Relaxed structures: AlBN2

In AlBN2, every N atom was replaced by P or As. Each began in the structure of AlBN2, and the atoms and the lattice relaxed within its symmetry.

AlBP2 (Pmma), unstable to distortion according to a learned potential, relaxed in rev-vdW-DF2 (VASP):
{"group": "Pmma", "cell": {"a": 6.956, "b": 3.477, "c": 6.369}, "sites": [["Al", "2e", 0.25, 0, 0.9545], ["B", "2f", 0.25, 0.5, 0.4628], ["P", "2e", 0.25, 0, 0.5974], ["P", "2f", 0.25, 0.5, 0.1703]]}

AlBAs2 (Pmma), unstable to distortion according to a learned potential, relaxed in rev-vdW-DF2 (VASP):
{"group": "Pmma", "cell": {"a": 7.104, "b": 3.655, "c": 6.65}, "sites": [["Al", "2e", 0.25, 0, 0.9615], ["As", "2e", 0.25, 0, 0.6053], ["As", "2f", 0.25, 0.5, 0.1731], ["B", "2f", 0.25, 0.5, 0.4683]]}
